Relaxed structures: LaRu4P12

Biaxial strain was applied to LaRu4P12 in the (001) plane. Positive strain is tensile. Indices refer to the conventional cell of the ordered crystal (Im-3). The atoms and the rest of the lattice relaxed, so that the only stress is the imposed one.

LaRu4P12 (Im-3), relaxed in PBEsol (GPAW):
{"group": "Im-3", "cell": {"a": 8.037}, "sites": [["La", "2a", 0, 0, 0], ["P", "24g", 0, 0.3576, 0.145], ["Ru", "8c", 0.25, 0.25, 0.25]]}

LaRu4P12 (Im-3), -0.5% biaxial strain in the (001) plane, relaxed in PBEsol (GPAW):
{"group": "Immm", "cell": {"a": 7.997, "b": 7.997, "c": 8.065}, "sites": [["La", "2a", 0, 0, 0], ["P", "8l", 0, 0.3575, 0.1445], ["P", "8m", 0.145, 0, 0.3582], ["P", "8n", 0.1428, 0.3544, 0.5], ["Ru", "8k", 0.25, 0.25, 0.25]]}

LaRu4P12 (Im-3), -1% biaxial strain in the (001) plane, relaxed in PBEsol (GPAW):
{"group": "Immm", "cell": {"a": 7.957, "b": 7.957, "c": 8.094}, "sites": [["La", "2a", 0, 0, 0], ["P", "8l", 0, 0.3574, 0.144], ["P", "8m", 0.145, 0, 0.3589], ["P", "8n", 0.1432, 0.3539, 0.5], ["Ru", "8k", 0.25, 0.25, 0.25]]}

LaRu4P12 (Im-3), -1.5% biaxial strain in the (001) plane, relaxed in PBEsol (GPAW):
{"group": "Immm", "cell": {"a": 7.916, "b": 7.916, "c": 8.123}, "sites": [["La", "2a", 0, 0, 0], ["P", "8l", 0, 0.3573, 0.1434], ["P", "8m", 0.145, 0, 0.3596], ["P", "8n", 0.1435, 0.3534, 0.5], ["Ru", "8k", 0.25, 0.25, 0.25]]}

LaRu4P12 (Im-3), -1.5% biaxial strain in the (001) plane, other dimensions held, relaxed in PBEsol (GPAW):
{"group": "Immm", "cell": {"a": 7.916, "b": 7.916, "c": 8.037}, "sites": [["La", "2a", 0, 0, 0], ["P", "8l", 0, 0.3576, 0.144], ["P", "8m", 0.145, 0, 0.3589], ["P", "8n", 0.1429, 0.3541, 0.5], ["Ru", "8k", 0.25, 0.25, 0.25]]}
